CoHfO3 (R-3)

CoHfO3 was derived from NiHfO3 (R-3; itself made from NiTiO3 by substitution) by replacing Ni by Co.

Method
PBE: plane-wave DFT (our DFT code), gave the structure
HSE06: hybrid DFT (our DFT code), at the PBE geometry
PET-OMat-S: machine-learned potential, relaxed for itself
r2SCAN: meta-GGA DFT (our DFT code), at the PBE geometry

Computing times, on virtual CPUs of a shared Intel Xeon (Granite Rapids) server
Method | k-points | One run
PBE (our DFT code) | 7×7×7 | 3.2 min on 2 CPUs
r2SCAN (our DFT code) | 7×7×7 | 1.7 min on 4 CPUs
HSE06 (our DFT code) | 4×4×4 | 77 s on 8 CPUs
PET-OMat-S | n/a | under 1 s on 1 CPU
One run is the wall time to compute the 10-atom cell from scratch, at fixed geometry with those k-points, plus any analysis of its bands, orbitals and charges, which differs between methods.

Bulk CoHfO3 was computed with parallel spins. At its relaxed geometry under PBE, the lower of two antiparallel starts ends within 15 meV per magnetic atom, so the true order is left open.

Structure
Trigonal, R-3 (No. 148, hexagonal axes), with a = 5.358 Å, c = 14.133 Å
O 18f (0.3631, 0.0355, 0.0848)
Co 6c (0, 0, 0.3571)
Hf 6c (0, 0, 0.1443)

Hf has 6 O at 2.04 to 2.18 Å; Co has 6 O at 2.09 to 2.23 Å.

Properties
Property | Method and value
Band gap (eV) | PBE gives 0.28, HSE06 gives 4.17, r2SCAN gives 1.43
Formation energy (eV/atom) | PBE gives −2.204
Spin moment per atom (μB) | PBE gives 0.60, HSE06 gives 0.60, r2SCAN gives 0.60
Volume per atom (Å³) | PBE gives 11.71, PET-OMat-S gives 11.72
Bulk modulus (GPa) | PBE gives 158, PET-OMat-S gives 151
Harmonic-mean electron mass (m_e) | r2SCAN gives 2.434
Shear modulus (GPa) | PBE gives 46, PET-OMat-S gives 59
Debye temperature from elasticity (K) | PBE gives 354, PET-OMat-S gives 397
Highest TO phonon at Γ (cm⁻¹) | PBE gives 632, PET-OMat-S gives 636

The PBE gap is so narrow that the bands may be crossed or inverted. Local-orbital PBE in the program CP2K has no result, as it didn't converge within the allowed steps.

Stability
At 0 K, PBE finds no imaginary vibration at the zone centre.